Relaxed structures: ZrNbF6

Biaxial strain was applied to ZrNbF6 in the (001) plane. Positive strain is tensile. The atoms and the rest of the lattice relaxed, so that the only stress is the imposed one.

ZrNbF6 (Fm-3m), relaxed in PBEsol (GPAW):
{"group": "Fm-3m", "cell": {"a": 8.24}, "sites": [["F", "24e", 0, 0, 0.2497], ["Nb", "4b", 0, 0, 0.5], ["Zr", "4a", 0, 0, 0]]}

ZrNbF6 (Fm-3m), -3% biaxial strain in the (001) plane, relaxed in PBEsol (GPAW):
{"group": "Fmmm", "cell": {"a": 7.992, "b": 7.993, "c": 8.28}, "sites": [["F", "8g", 0.2497, 0, 0.5], ["F", "8h", 0, 0.2497, 0.5], ["F", "8i", 0, 0, 0.2497], ["Nb", "4b", 0, 0, 0.5], ["Zr", "4a", 0, 0, 0]]}

ZrNbF6 (Fm-3m), -3% biaxial strain in the (001) plane, relaxed in PBE (SIESTA):
{"group": "I4/mmm", "cell": {"a": 5.727, "c": 8.387}, "sites": [["F", "4e", 0, 0, 0.2492], ["F", "8h", 0.2499, 0.2499, 0], ["Nb", "2b", 0, 0, 0.5], ["Zr", "2a", 0, 0, 0]]}

ZrNbF6 (Fm-3m), -1.5% biaxial strain in the (001) plane, relaxed in PBEsol (GPAW):
{"group": "Fmmm", "cell": {"a": 8.115, "b": 8.117, "c": 8.259}, "sites": [["F", "8g", 0.25, 0, 0], ["F", "8h", 0, 0.25, 0], ["F", "8i", 0, 0, 0.2497], ["Nb", "4b", 0, 0, 0.5], ["Zr", "4a", 0, 0, 0]]}

ZrNbF6 (Fm-3m), -1.5% biaxial strain in the (001) plane, relaxed in PBE (SIESTA):
{"group": "I4/mmm", "cell": {"a": 5.815, "c": 8.368}, "sites": [["F", "4e", 0, 0, 0.2491], ["F", "8h", 0.2496, 0.2496, 0], ["Nb", "2b", 0, 0, 0.5], ["Zr", "2a", 0, 0, 0]]}

ZrNbF6 (Fm-3m), +1.5% biaxial strain in the (001) plane, relaxed in PBEsol (GPAW):
{"group": "Fmmm", "cell": {"a": 8.221, "b": 8.363, "c": 8.364}, "sites": [["F", "8g", 0.2497, 0, 0], ["F", "8h", 0, 0.2492, 0], ["F", "8i", 0, 0, 0.2492], ["Nb", "4b", 0, 0, 0.5], ["Zr", "4a", 0, 0, 0]]}

ZrNbF6 (Fm-3m), +1.5% biaxial strain in the (001) plane, relaxed in PBE (SIESTA):
{"group": "I4/mmm", "cell": {"a": 5.993, "c": 8.332}, "sites": [["F", "4e", 0, 0, 0.2491], ["F", "8h", 0.2485, 0.2485, 0], ["Nb", "2b", 0, 0, 0.5], ["Zr", "2a", 0, 0, 0]]}

ZrNbF6 (Fm-3m), +3% biaxial strain in the (001) plane, relaxed in PBEsol (GPAW):
{"group": "I4/mmm", "cell": {"a": 6.001, "c": 8.204}, "sites": [["F", "4e", 0, 0, 0.2497], ["F", "8h", 0.2485, 0.2485, 0], ["Nb", "2b", 0, 0, 0.5], ["Zr", "2a", 0, 0, 0]]}

ZrNbF6 (Fm-3m), +3% biaxial strain in the (001) plane, relaxed in PBE (SIESTA):
{"group": "I4/mmm", "cell": {"a": 6.081, "c": 8.317}, "sites": [["F", "4e", 0, 0, 0.2491], ["F", "8h", 0.2474, 0.2474, 0], ["Nb", "2b", 0, 0, 0.5], ["Zr", "2a", 0, 0, 0]]}

ZrNbF6 (Fm-3m), +3% biaxial strain in the (001) plane, other dimensions held, relaxed in PBEsol (GPAW):
{"group": "Fmmm", "cell": {"a": 8.239, "b": 8.486, "c": 8.488}, "sites": [["F", "8g", 0.2496, 0, 0], ["F", "8h", 0, 0.2485, 0], ["F", "8i", 0, 0, 0.2485], ["Nb", "4b", 0, 0, 0.5], ["Zr", "4a", 0, 0, 0]]}

ZrNbF6 (Fm-3m), +3% biaxial strain in the (001) plane, other dimensions held, relaxed in PBE (SIESTA):
{"group": "I4/mmm", "cell": {"a": 6.081, "c": 8.35}, "sites": [["F", "4e", 0, 0, 0.2489], ["F", "8h", 0.2474, 0.2474, 0], ["Nb", "2b", 0, 0, 0.5], ["Zr", "2a", 0, 0, 0]]}
